Trigonal Pd3SeS5 from first principles

This crystal was modelled from Pt3SeS5 (R3; itself made from PtS2 by substitution) by replacing Pt by Pd.

Method
We optimised the atoms and lattice with plane-wave r2SCAN+D3(BJ) in our DFT code, keeping the symmetry. For comparison we relaxed it with the hybrid HSE06+D3(BJ) (our DFT code) and rVV10 (our DFT code).

Computing times, on virtual CPUs of a shared AMD EPYC server
Method | k-points | One run
r2SCAN+D3(BJ) (our DFT code) | 6×6×6 | 65 s on 1 CPU
rVV10 (our DFT code) | 6×6×6 | 54 s on 1 CPU
MS2 (GPAW) | 6×6×6 | not given
SCAN+rVV10 (VASP) | 6×6×6 | not given
HISS (our DFT code) | 3×3×3 | 68 s on 1 CPU
HSE06+D3(BJ) (our DFT code) | 6×6×6 | 85 s on 4 CPUs
One run is the wall time to compute the 9-atom cell from scratch, at fixed geometry with those k-points, plus any analysis of its bands, orbitals and charges, which differs between methods.

The formation energy's elemental references include the S8 molecule. HSE06+D3(BJ) (our DFT code): In tests on layered crystals, this functional made a layer's own lattice about 1% too small, and put the layers about 3% too close. HSE06+D3(BJ) tends to make a metal's bands too wide and its moments too large, so a GGA is often nearer to measurement. The density of states is a broadened average over interpolated bands, and can be 20% or more from the value at the Fermi level itself.

Structure
The crystal is trigonal (R3). Its primitive cell in JSON:
{"lattice_angstrom": [[3.1064, 1.7935, 4.788], [-3.1064, 1.7935, 4.788], [0.0, -3.5869, 4.788]], "species": ["S", "S", "S", "S", "S", "Se", "Pd", "Pd", "Pd"], "fractional": [[0.7502, 0.7502, 0.7502], [0.5854, 0.9139, 0.2431], [0.4178, 0.4178, 0.4178], [0.2431, 0.5854, 0.9139], [0.9139, 0.2431, 0.5854], [0.0924, 0.0924, 0.0924], [0.6612, 0.3365, 0.9994], [0.3365, 0.9994, 0.6612], [0.9994, 0.6612, 0.3365]]}

Properties
Property | Method and value
Formation energy (eV/atom) | r2SCAN+D3(BJ) gives −0.320, HSE06+D3(BJ) gives −0.322, rVV10 gives −0.298
Volume per atom (Å³) | r2SCAN+D3(BJ) gives 17.78, HSE06+D3(BJ) gives 16.53, rVV10 gives 18.75
Bulk modulus (GPa) | rVV10 gives 59
Density of states at E_F (states/eV per atom) | r2SCAN+D3(BJ) gives 0.29, HSE06+D3(BJ) gives 0.21, rVV10 gives 0.34

It has no band gap in r2SCAN+D3(BJ), and the states at the Fermi level are mainly S p and Pd d. It has none in HSE06+D3(BJ) either.

Stability
At 0 K, r2SCAN+D3(BJ) finds no imaginary vibration at the zone centre.